Relaxed structures: SrCu4As2

In SrCu4As2, one Cu atom in 16 was replaced by Mg, Zn or Ag. All runs used one cell of 28 atoms, in which the atoms and the lattice relaxed.

SrCu4As2 (P42/mnm), relaxed in r2SCAN+D3(BJ):
{"group": "P4_2/mnm", "cell": {"a": 7.563, "c": 3.899}, "sites": [["As", "4f", 0.2201, 0.7799, 0.5], ["Cu", "8i", 0.0828, 0.3477, 0.5], ["Sr", "2a", 0, 0, 0]]}

SrCu4As2 (P42/mnm), relaxed in HSE06:
{"group": "P4_2/mnm", "cell": {"a": 7.645, "c": 3.999}, "sites": [["As", "4f", 0.22, 0.78, 0.5], ["Cu", "8i", 0.0854, 0.3421, 0.5], ["Sr", "2a", 0, 0, 0]]}

SrCu4As2 (P42/mnm), relaxed in HISS:
{"group": "P4_2/mnm", "cell": {"a": 7.621, "c": 4.006}, "sites": [["As", "4f", 0.2199, 0.7801, 0.5], ["Cu", "8i", 0.0863, 0.3398, 0.5], ["Sr", "2a", 0, 0, 0]]}

Mg substituting for Cu in SrCu4As2 (P42/mnm), 1 in 16, relaxed in r2SCAN:
28
Lattice="0 0 -7.9429 -0.0207 -7.7712 3.9714 -7.552 -0.0205 3.9714" pbc="T T T"
Cu -0.61 -2.663 -6.086
Cu -2.62 -0.681 -5.942
Sr -0.027 -7.756 -3.971
Cu -1.286 -4.706 -3.971
As -1.926 -2.312 -3.971
Cu -4.284 -1.183 -3.971
As -1.73 -6.13 -1.957
Sr -3.77 -3.893 -2.004
As -5.807 -1.637 -2.046
Cu -2.62 -0.681 -2.001
Cu -0.61 -2.663 -1.857
Cu -3.194 -6.585 0
As -5.483 -5.572 0
Cu -1.166 -4.543 0
Mg -6.585 -3.2 0
As -2.154 -2.181 0
Cu -4.388 -1.142 0
Cu -4.911 -7.096 1.976
As -1.73 -6.13 1.957
Cu -6.995 -5.131 2.02
Sr -3.77 -3.893 2.004
As -5.807 -1.637 2.046
Sr -7.561 -7.759 3.971
Cu -3.199 -6.594 3.971
As -5.471 -5.597 3.971
Cu -6.429 -3.265 3.971
Cu -6.995 -5.131 5.923
Cu -4.911 -7.096 5.967

Mg substituting for Cu in SrCu4As2 (P42/mnm), 1 in 16, relaxed in PBEsol:
28
Lattice="0 0 -7.883 -0.0191 -7.7053 3.9415 -7.45 -0.0191 3.9415" pbc="T T T"
Cu -0.599 -2.637 -6.031
Cu -2.58 -0.691 -5.903
Cu -1.262 -4.659 -3.941
As -1.913 -2.283 -3.941
Cu -4.221 -1.182 -3.941
As -1.713 -6.088 -1.95
Sr -3.721 -3.861 -1.99
As -5.72 -1.603 -2.036
Cu -2.58 -0.691 -1.98
Cu -0.599 -2.637 -1.852
Cu -3.138 -6.524 0
As -5.399 -5.543 0
Cu -1.157 -4.517 0
Mg -6.474 -3.172 0
As -2.121 -2.185 0
Cu -4.337 -1.142 0
Cu -4.849 -7.019 1.967
As -1.713 -6.088 1.95
Cu -6.902 -5.092 1.992
Sr -3.721 -3.861 1.99
As -5.72 -1.603 2.036
Sr -7.46 -7.692 3.941
Sr -0.033 -7.693 3.941
Cu -3.162 -6.537 3.941
As -5.415 -5.523 3.941
Cu -6.329 -3.217 3.941
Cu -4.849 -7.019 5.916
Cu -6.902 -5.092 5.891

Mg substituting for Cu in SrCu4As2 (P42/mnm), 1 in 16, relaxed in r2SCAN+D3(BJ):
28
Lattice="0 0 -7.8895 -0.0197 -7.7017 3.9448 -7.4837 -0.0196 3.9448" pbc="T T T"
Cu -0.607 -2.639 -6.039
Cu -2.592 -0.684 -5.9
Sr -0.028 -7.687 -3.945
Cu -1.263 -4.656 -3.945
As -1.922 -2.284 -3.945
Cu -4.253 -1.178 -3.945
Sr -3.737 -3.858 -1.991
As -5.761 -1.619 -2.031
Cu -2.592 -0.684 -1.989
As -1.711 -6.078 -1.946
Cu -0.607 -2.639 -1.851
Cu -3.159 -6.524 0
As -5.428 -5.52 0
Cu -1.161 -4.509 0
Mg -6.517 -3.167 0
As -2.137 -2.169 0
Cu -4.356 -1.139 0
As -1.711 -6.078 1.946
Cu -4.869 -7.025 1.963
Cu -6.926 -5.085 2.002
Sr -3.737 -3.858 1.991
As -5.761 -1.619 2.031
Sr -7.492 -7.689 3.945
Cu -3.164 -6.536 3.945
As -5.42 -5.54 3.945
Cu -6.362 -3.226 3.945
Cu -4.869 -7.025 5.927
Cu -6.926 -5.085 5.888

Mg substituting for Cu in SrCu4As2 (P42/mnm), 1 in 16, relaxed in HSE06:
28
Lattice="0 0 -8.0993 -0.01 -7.7806 4.0496 -7.57 -0.0101 4.0496" pbc="T T T"
Cu -0.629 -2.603 -6.197
Cu -2.587 -0.704 -6.055
Sr -0.015 -7.763 -4.05
Cu -1.31 -4.716 -4.05
As -1.938 -2.31 -4.05
Cu -4.329 -1.234 -4.05
As -5.831 -1.637 -2.078
As -1.721 -6.134 -1.999
Sr -3.769 -3.894 -2.041
Cu -2.587 -0.704 -2.044
Cu -0.629 -2.603 -1.902
Cu -3.172 -6.53 0
As -5.492 -5.554 0
Cu -1.197 -4.571 0
Mg -6.589 -3.171 0
As -2.151 -2.184 0
Cu -4.428 -1.213 0
Cu -4.951 -7.074 2.013
As -1.721 -6.134 1.999
Sr -3.769 -3.894 2.041
Cu -6.965 -5.193 2.062
As -5.831 -1.637 2.078
Sr -7.577 -7.746 4.05
Cu -3.178 -6.573 4.05
As -5.467 -5.591 4.05
Cu -6.376 -3.218 4.05
Cu -6.965 -5.193 6.037
Cu -4.951 -7.074 6.086

Zn substituting for Cu in SrCu4As2 (P42/mnm), 1 in 16, relaxed in r2SCAN:
28
Lattice="0 0 -7.8842 -0.0052 -7.6675 3.9421 -7.6402 -0.0052 3.9421" pbc="T T T"
Cu -0.622 -2.665 -5.927
Cu -2.643 -0.63 -5.915
Cu -1.218 -4.478 -3.942
As -2.131 -2.137 -3.942
Cu -4.42 -1.134 -3.942
As -1.694 -5.987 -1.97
Sr -3.822 -3.831 -1.974
Cu -0.622 -2.665 -1.957
As -5.935 -1.671 -1.986
Cu -2.643 -0.63 -1.969
Cu -3.182 -6.501 0
As -5.488 -5.561 0
Cu -1.175 -4.465 0
Zn -6.607 -3.257 0
As -2.134 -2.159 0
Cu -4.412 -1.136 0
Sr -0.005 -0.001 0
Cu -4.964 -7.037 1.988
As -1.694 -5.987 1.97
Cu -7.036 -5.033 1.996
Sr -3.822 -3.831 1.974
As -5.935 -1.671 1.986
Sr -7.639 -7.665 3.942
Cu -3.192 -6.481 3.942
As -5.508 -5.519 3.942
Cu -6.491 -3.211 3.942
Cu -4.964 -7.037 5.896
Cu -7.036 -5.033 5.888

Zn substituting for Cu in SrCu4As2 (P42/mnm), 1 in 16, relaxed in PBEsol:
28
Lattice="0 0 -7.8235 -0.0051 -7.5979 3.9117 -7.5376 -0.0051 3.9117" pbc="T T T"
Cu -0.612 -2.633 -5.886
Cu -2.604 -0.639 -5.871
Cu -1.208 -4.45 -3.912
As -2.093 -2.129 -3.912
Cu -4.358 -1.129 -3.912
As -1.676 -5.942 -1.955
Sr -3.773 -3.797 -1.959
As -5.849 -1.639 -1.978
Cu -2.604 -0.639 -1.953
Cu -0.612 -2.633 -1.938
Cu -3.134 -6.433 0
As -5.418 -5.51 0
Cu -1.163 -4.437 0
Zn -6.505 -3.214 0
As -2.108 -2.149 0
Cu -4.369 -1.144 0
Sr -0.01 0 0
Cu -4.901 -6.959 1.974
As -1.676 -5.942 1.955
Cu -6.938 -4.991 1.973
Sr -3.773 -3.797 1.959
As -5.849 -1.639 1.978
Sr -7.536 -7.595 3.912
Cu -3.151 -6.424 3.912
As -5.44 -5.457 3.912
Cu -6.399 -3.17 3.912
Cu -4.901 -6.959 5.849
Cu -6.938 -4.991 5.85

Zn substituting for Cu in SrCu4As2 (P42/mnm), 1 in 16, relaxed in r2SCAN+D3(BJ):
28
Lattice="0 0 -7.8348 -0.0038 -7.5966 3.9174 -7.5698 -0.0037 3.9174" pbc="T T T"
Cu -0.622 -2.638 -5.889
Cu -2.617 -0.632 -5.879
Cu -1.203 -4.44 -3.917
As -2.116 -2.12 -3.917
Cu -4.387 -1.127 -3.917
As -1.674 -5.934 -1.958
Sr -3.786 -3.796 -1.962
As -5.886 -1.65 -1.975
Cu -2.617 -0.632 -1.956
Cu -0.622 -2.638 -1.946
Cu -3.145 -6.438 0
As -5.434 -5.502 0
Cu -1.165 -4.431 0
Zn -6.533 -3.213 0
As -2.12 -2.143 0
Cu -4.386 -1.137 0
Sr -0.006 0 0
Cu -4.921 -6.963 1.975
As -1.674 -5.934 1.958
Cu -6.962 -4.988 1.981
Sr -3.786 -3.796 1.962
As -5.886 -1.65 1.975
Sr -7.569 -7.592 3.917
Cu -3.156 -6.424 3.917
As -5.452 -5.463 3.917
Cu -6.426 -3.174 3.917
Cu -4.921 -6.963 5.86
Cu -6.962 -4.988 5.854

Zn substituting for Cu in SrCu4As2 (P42/mnm), 1 in 16, relaxed in HSE06:
28
Lattice="0 0 -8.0622 0.0015 -7.6466 4.0311 -7.6648 0.0015 4.0311" pbc="T T T"
Cu -0.668 -2.612 -6.055
Cu -2.603 -0.648 -6.051
Cu -1.232 -4.473 -4.031
As -2.152 -2.12 -4.031
Cu -4.471 -1.176 -4.031
As -1.68 -5.959 -2.019
Sr -3.823 -3.821 -2.024
Cu -0.668 -2.612 -2.007
As -5.98 -1.672 -2.03
Cu -2.603 -0.648 -2.011
Sr -0.003 -7.628 0
Cu -3.154 -6.445 0
As -5.493 -5.534 0
Cu -1.231 -4.48 0
Zn -6.553 -3.194 0
As -2.154 -2.15 0
Cu -4.476 -1.204 0
Cu -5.029 -6.988 2.038
As -1.68 -5.959 2.019
Cu -7.011 -5.068 2.04
Sr -3.823 -3.821 2.024
As -5.98 -1.672 2.03
Sr -0.01 -7.645 4.031
Cu -3.161 -6.424 4.031
As -5.503 -5.501 4.031
Cu -6.441 -3.17 4.031
Cu -5.029 -6.988 6.025
Cu -7.011 -5.068 6.022

Ag substituting for Cu in SrCu4As2 (P42/mnm), 1 in 16, relaxed in r2SCAN:
28
Lattice="0 0 -7.9095 -0.0084 -7.713 3.9548 -7.6192 -0.0084 3.9548" pbc="T T T"
Cu -0.638 -2.659 -6.013
Cu -2.647 -0.642 -5.92
Cu -1.302 -4.563 -3.955
As -2.07 -2.207 -3.955
Cu -4.358 -1.151 -3.955
As -1.693 -6.027 -1.967
Sr -3.829 -3.855 -1.97
As -5.89 -1.633 -2.042
Cu -2.647 -0.642 -1.99
Cu -0.638 -2.659 -1.897
Cu -3.142 -6.521 0
As -5.443 -5.676 0
Cu -1.168 -4.489 0
Ag -6.543 -3.26 0
As -2.158 -2.151 0
Cu -4.439 -1.129 0
Sr -7.603 -0.019 0
Cu -4.96 -7.064 2.006
As -1.693 -6.027 1.967
Cu -7.013 -5.102 2.009
Sr -3.829 -3.855 1.97
As -5.89 -1.633 2.042
Sr -0.031 -7.702 3.955
Cu -3.2 -6.523 3.955
As -5.503 -5.531 3.955
Cu -6.491 -3.217 3.955
Cu -4.96 -7.064 5.904
Cu -7.013 -5.102 5.9

Ag substituting for Cu in SrCu4As2 (P42/mnm), 1 in 16, relaxed in PBEsol:
28
Lattice="0 0 -7.8475 -0.009 -7.6248 3.9237 -7.5295 -0.009 3.9237" pbc="T T T"
Cu -0.635 -2.634 -5.956
Cu -2.613 -0.647 -5.875
Cu -1.264 -4.511 -3.924
As -2.05 -2.183 -3.924
Cu -4.316 -1.141 -3.924
As -1.675 -5.963 -1.953
Sr -3.783 -3.812 -1.957
As -5.828 -1.612 -2.027
Cu -2.613 -0.647 -1.973
Cu -0.635 -2.634 -1.891
Cu -3.105 -6.45 0
As -5.387 -5.607 0
Cu -1.162 -4.449 0
Ag -6.439 -3.203 0
As -2.134 -2.134 0
Cu -4.396 -1.123 0
Sr -7.517 -0.015 0
Cu -4.904 -6.974 1.993
As -1.675 -5.963 1.953
Cu -6.925 -5.039 1.982
Sr -3.783 -3.812 1.957
As -5.828 -1.612 2.027
Sr -0.038 -7.616 3.924
Cu -3.156 -6.448 3.924
As -5.44 -5.462 3.924
Cu -6.408 -3.173 3.924
Cu -4.904 -6.974 5.854
Cu -6.925 -5.039 5.866

Ag substituting for Cu in SrCu4As2 (P42/mnm), 1 in 16, relaxed in r2SCAN+D3(BJ):
28
Lattice="0 0 -7.8576 -0.0081 -7.6463 3.9288 -7.5492 -0.0081 3.9288" pbc="T T T"
Cu -0.636 -2.637 -5.97
Cu -2.62 -0.646 -5.881
Cu -1.281 -4.525 -3.929
As -2.056 -2.19 -3.929
Cu -4.325 -1.142 -3.929
As -1.676 -5.979 -1.955
Sr -3.794 -3.822 -1.957
As -5.841 -1.614 -2.028
Cu -2.62 -0.646 -1.976
Cu -0.636 -2.637 -1.887
Cu -3.11 -6.467 0
As -5.395 -5.622 0
Cu -1.16 -4.457 0
Ag -6.473 -3.22 0
As -2.142 -2.139 0
Cu -4.405 -1.123 0
Sr -7.534 -0.016 0
Cu -4.913 -6.995 1.995
As -1.676 -5.979 1.955
Cu -6.943 -5.056 1.99
Sr -3.794 -3.822 1.957
As -5.841 -1.614 2.028
Sr -0.034 -7.636 3.929
Cu -3.165 -6.467 3.929
As -5.451 -5.477 3.929
Cu -6.426 -3.181 3.929
Cu -4.913 -6.995 5.863
Cu -6.943 -5.056 5.868

Ag substituting for Cu in SrCu4As2 (P42/mnm), 1 in 16, relaxed in HSE06:
28
Lattice="0 0 -8.0548 -0.0059 -7.7394 4.0274 -7.6264 -0.006 4.0274" pbc="T T T"
Cu -0.65 -2.606 -6.109
Cu -2.609 -0.676 -6.029
Cu -1.322 -4.588 -4.027
As -2.077 -2.211 -4.027
Cu -4.399 -1.216 -4.027
As -5.899 -1.632 -2.064
As -1.698 -6.057 -2.009
Sr -3.828 -3.868 -2.005
Cu -2.609 -0.676 -2.026
Cu -0.65 -2.606 -1.945
Cu -3.131 -6.493 0
As -5.454 -5.677 0
Cu -1.202 -4.534 0
Ag -6.528 -3.245 0
As -2.146 -2.177 0
Cu -4.463 -1.197 0
Sr -7.616 -0.006 0
Cu -5.006 -7.06 2.044
As -1.698 -6.057 2.009
Cu -6.99 -5.171 2.028
Sr -3.828 -3.868 2.005
As -5.899 -1.632 2.064
Sr -0.027 -7.73 4.027
Cu -3.19 -6.506 4.027
As -5.513 -5.534 4.027
Cu -6.424 -3.181 4.027
Cu -5.006 -7.06 6.011
Cu -6.99 -5.171 6.027

Ag substituting for Cu in SrCu4As2 (P42/mnm), 1 in 16, relaxed in HISS:
28
Lattice="0 0 -8.0919 -0.0058 -7.7468 4.046 -7.5716 -0.0059 4.046" pbc="T T T"
Cu -0.64 -2.568 -6.137
Cu -2.579 -0.696 -6.058
Cu -1.326 -4.616 -4.046
As -2.045 -2.232 -4.046
Cu -4.366 -1.253 -4.046
As -5.84 -1.615 -2.067
As -1.701 -6.083 -2.021
Sr -3.798 -3.873 -2.013
Cu -0.64 -2.568 -1.955
Cu -2.579 -0.696 -2.033
Cu -3.11 -6.471 0
As -5.427 -5.665 0
Cu -1.202 -4.559 0
Ag -6.486 -3.235 0
As -2.114 -2.201 0
Cu -4.43 -1.233 0
As -1.701 -6.083 2.021
Cu -6.942 -5.209 2.025
Sr -3.798 -3.873 2.013
Cu -4.985 -7.045 2.054
As -5.84 -1.615 2.067
Sr -7.569 -7.749 4.046
Sr -0.025 -7.739 4.046
Cu -3.177 -6.485 4.046
As -5.495 -5.516 4.046
Cu -6.348 -3.154 4.046
Cu -4.985 -7.045 6.038
Cu -6.942 -5.209 6.066
